Relaxed structures: ZnS

The amount of In in ZnS was varied, by putting it in place of one Zn atom (site 1 of 2) in cells of 32 and 8 atoms. In each cell the atoms and the lattice relaxed.

In substituting for Zn (site 1 of 2) in ZnS (P63mc), 6.25% In, spin-polarized, relaxed in PBEsol (VASP):
{"group": "P3m1", "cell": {"a": 7.632, "c": 12.559}, "sites": [["In", "1a", 0, 0, 0.7564], ["S", "1a", 0, 0, 0.9631], ["S", "1b", "1/3", "2/3", 0.4328], ["S", "1c", "2/3", "1/3", 0.1857], ["S", "1c", "2/3", "1/3", 0.6875], ["S", "3d", 0.0007, 0.5003, 0.9371], ["S", "3d", 0.1676, 0.3353, 0.1899], ["S", "3d", 0.1787, 0.3574, 0.6787], ["S", "3d", 0.3346, 0.1673, 0.4363], ["Zn", "1b", "1/3", "2/3", 0.2499], ["Zn", "1c", "2/3", "1/3", 0.5004], ["Zn", "1c", "2/3", "1/3", 0.9998], ["Zn", "3d", 0.1679, 0.3359, 0.4939], ["Zn", "3d", 0.1705, 0.3409, 0.0053], ["Zn", "3d", 0.3345, 0.1672, 0.2496], ["Zn", "3d", 0.5005, 0.001, 0.7506]]}

In substituting for Zn (site 1 of 2) in ZnS (P63mc), 25% In, relaxed in PBEsol (VASP):
8
Lattice="3.8247 0 0 -1.9124 3.3123 0 0 0 13.409" pbc="T T T"
Zn 0 0 0.279
S 0 0 2.615
Zn 0 2.208 3.363
S 0 2.208 5.704
Zn 0 0 6.442
S 0 0 8.787
In 1.912 1.104 10.162
S 1.912 1.104 12.933
